Mg4Hg2SeTe5 (Cm)

Mg4Hg2SeTe5 was built from Cd4Hg2SeTe5 (Cm; itself made from CdTe by substitution) by replacing Cd by Mg.

How was it computed?
Structure relaxed by r2SCAN in the program VASP. Also run on that structure: the hybrid HSE06 (VASP). Relaxed separately: PBEsol (VASP).

Computing times, on virtual CPUs of a shared Intel Xeon server
Method | k-points | One run
r2SCAN (VASP) | 7×7×3 | 3.7 min on 6 CPUs
PBEsol (VASP) | 7×7×3 | 4.8 min on 2 CPUs
HSE06 (VASP) | 4×4×2 | 8.2 min on 16 CPUs
One run is the wall time to compute the 12-atom cell from scratch, at fixed geometry with those k-points, plus any analysis of its bands, orbitals and charges, which differs between methods.

Spin-orbit coupling is left out of the properties listed below, though the crystal holds Hg and Te.

Where are the atoms?
The crystal is monoclinic (Cm). Its primitive cell in extended XYZ format, in Å:
12
Lattice="0 -4.5465 0 -8.3858 2.2733 -0.0109 2.8911 0 -10.4006" pbc="T T T"
Se -4.946 0 -3.312
Mg -0.64 -2.273 -1.162
Mg -4.483 0 -0.771
Mg -6.121 -2.273 -3.962
Mg 0.201 -2.273 -7.513
Te -0.22 -2.273 -10.295
Te -4.03 0 -9.777
Te -0.292 0 -2.714
Te 1.589 0 -6.685
Te -2.282 -2.273 -6.2
Hg -2.463 0 -4.539
Hg -4.366 -2.273 -8.135

What does the calculation predict?
Property | r2SCAN | HSE06 | PBEsol
Band gap (eV) | 1.14 | 1.52 | 0.75
Formation energy (eV/atom) | −0.804 | n/a | −0.630
Volume per atom (Å³) | 33.06 | n/a | 32.57
Harmonic-mean electron mass (m_e) | 0.128 | n/a | 0.090
Harmonic-mean hole mass (m_e) | 0.30 | n/a | 0.24

In r2SCAN the gap is direct; the valence edge is mainly Te p; the conduction edge is mainly Hg s and Te s.

What is known of its stability?
At 0 K, the machine-learned potential MACE-MPA-0 finds no imaginary vibration in a supercell of 48 atoms.